Relaxed structures: In

Films of In with (110) faces were cut to different thicknesses. Each has the bulk's composition, and bare surfaces. The in-plane lattice was held at the bulk's, and all atoms relaxed.

The (110) surface of In (Im-3m), 5.4 Å film, relaxed in PBE (GPAW):
2
Lattice="3.2865 0 0 -1.0955 3.0985 0 0 0 15.6966" pbc="T T F"
In 1.095 1.549 6.464
In 0 0 9.233

The (110) surface of In (Im-3m), 5.4 Å film, relaxed in optB88-vdW (CP2K):
2
Lattice="3.3287 0 0 -1.1096 3.1383 0 0 0 15.6966" pbc="T T F"
In 1.11 1.569 6.454
In 0 0 9.243

The (110) surface of In (Im-3m), 8.1 Å film, relaxed in PBE (GPAW):
3
Lattice="3.2865 0 0 -1.0955 3.0985 0 0 0 18.3931" pbc="T T F"
In 1.095 1.549 6.553
In 0 0 9.197
In 1.095 1.549 11.84

The (110) surface of In (Im-3m), 8.1 Å film, relaxed in optB88-vdW (CP2K):
3
Lattice="3.3287 0 0 -1.1096 3.1383 0 0 0 18.3931" pbc="T T F"
In 1.11 1.569 6.513
In 0 0 9.197
In 1.11 1.569 11.88

The (110) surface of In (Im-3m), 10.8 Å film, relaxed in PBE (GPAW):
4
Lattice="3.2865 0 0 -1.0955 3.0985 0 0 0 21.0897" pbc="T T F"
In 1.095 1.549 6.603
In 0 0 9.259
In 1.095 1.549 11.831
In 0 0 14.487

The (110) surface of In (Im-3m), 10.8 Å film, relaxed in optB88-vdW (CP2K):
4
Lattice="3.3287 0 0 -1.1096 3.1383 0 0 0 21.0897" pbc="T T F"
In 1.11 1.569 6.595
In 0 0 9.259
In 1.11 1.569 11.83
In 0 0 14.494

The (110) surface of In (Im-3m), 13.5 Å film, relaxed in PBE (GPAW):
5
Lattice="3.2865 0 0 -1.0955 3.0985 0 0 0 23.7863" pbc="T T F"
In 1.095 1.549 6.522
In 0 0 9.217
In 1.095 1.549 11.893
In 0 0 14.569
In 1.095 1.549 17.264

The (110) surface of In (Im-3m), 13.5 Å film, relaxed in optB88-vdW (CP2K):
5
Lattice="3.3287 0 0 -1.1096 3.1383 0 0 0 23.7863" pbc="T T F"
In 1.11 1.569 6.522
In 0 0 9.224
In 1.11 1.569 11.893
In 0 0 14.563
In 1.11 1.569 17.264
